Crystal record: NaMg2InS4 (I-42m)

This crystal was built from NaMg2InSe4 (I-42m) by replacing Se by S.

Method
The geometry is from HSE06 (our DFT code, 420 eV cutoff) under symmetry constraints. Single-point runs followed with r2SCAN+D3(BJ) (GPAW). Values from r2SCAN (our DFT code) and the machine-learned potential PET-OMAD-S follow a separate relaxation.

Computing times, on virtual CPUs of a shared AMD EPYC server
Method | k-points | One run
HSE06 (our DFT code) | 5×5×5 | 82 s on 2 CPUs
r2SCAN (our DFT code) | 5×5×5 | 33 s on 1 CPU
r2SCAN+D3(BJ) (GPAW) | 5×5×5 | not given
DD-PBE0 (our DFT code) | 3×3×3 | 44 s on 1 CPU
PET-OMAD-S | n/a | under 1 s on 1 CPU
One run is the wall time to compute the 8-atom cell from scratch, at fixed geometry with those k-points, plus any analysis of its bands, orbitals and charges, which differs between methods. One run of DD-PBE0 (our DFT code) leaves out the run for its permittivity.

The formation energy's elemental references include the S8 molecule.

Structure
data_NaMg2InS4
_symmetry_space_group_name_H-M 'I-42m'
_symmetry_Int_Tables_number 121
_cell_length_a 5.944
_cell_length_b 5.944
_cell_length_c 11.143
_cell_angle_alpha 90
_cell_angle_beta 90
_cell_angle_gamma 90
loop_
_atom_site_label
_atom_site_fract_x
_atom_site_fract_y
_atom_site_fract_z
Na1 0 0 0
Mg1 0 0.5 0.25
S1 0.267 0.267 0.1343
In1 0 0 0.5

Na has 4 S at 2.70 Å; Mg has 4 S at 2.47 Å; In has 4 S at 2.47 Å.

Properties
Band gap (eV): HSE06 gives 3.73, r2SCAN gives 3.22, r2SCAN+D3(BJ) gives 3.22
Formation energy (eV/atom): HSE06 gives −1.269, r2SCAN gives −1.358, PET-OMAD-S gives −1.125
Volume per atom (Å³): HSE06 gives 24.61, r2SCAN gives 24.56, PET-OMAD-S gives 24.37
Bulk modulus (GPa): PET-OMAD-S gives 47
Harmonic-mean electron mass (m_e): r2SCAN gives 0.306
Harmonic-mean hole mass (m_e): r2SCAN gives 0.84
Shear modulus (GPa): PET-OMAD-S gives 13
Debye temperature from elasticity (K): PET-OMAD-S gives 257

In HSE06 the gap is direct.

Stability
At 0 K, HSE06 finds no imaginary vibration at the zone centre.